Relaxed structures: SnHgSeTe

Sheets with different numbers of (0001) layers were taken from layered SnHgSeTe, stacked as in the bulk. Indices refer to the conventional cell of the ordered crystal (R3m). Each sheet stands free in vacuum, and its atoms and in-plane lattice relaxed.

A sheet of SnHgSeTe (R3m), 1 layer, relaxed in PBE+D3(BJ) (VASP):
4
Lattice="4.4161 0 0 -2.208 3.8245 0 0 0 18.2166" pbc="T T F"
Te 0 2.55 6.593
Hg 0 0 7.602
Sn 0 0 10.459
Se 0 2.55 11.684

A sheet of SnHgSeTe (R3m), 2 layers, relaxed in PBE+D3(BJ) (VASP):
8
Lattice="4.3858 0 0 -2.1929 3.7982 0 0 0 26.1754" pbc="T T F"
Te 0 2.532 6.545
Hg 0 0 7.608
Sn 0 0 10.445
Se 0 2.532 11.687
Te 2.193 1.266 14.513
Hg 0 2.532 15.605
Sn 0 2.532 18.437
Se 2.193 1.266 19.67

A sheet of SnHgSeTe (R3m), 4 layers, relaxed in PBE+D3(BJ) (VASP):
16
Lattice="4.3684 0 0 -2.1842 3.7832 0 0 0 42.093" pbc="T T F"
Te 0 2.522 6.508
Hg 0 0 7.598
Sn 0 0 10.429
Se 0 2.522 11.682
Te 2.184 1.261 14.481
Hg 0 2.522 15.608
Sn 0 2.522 18.423
Se 2.184 1.261 19.668
Te 0 0 22.445
Hg 2.184 1.261 23.576
Sn 2.184 1.261 26.389
Se 0 0 27.632
Te 0 2.522 30.418
Hg 0 0 31.54
Sn 0 0 34.362
Se 0 2.522 35.602
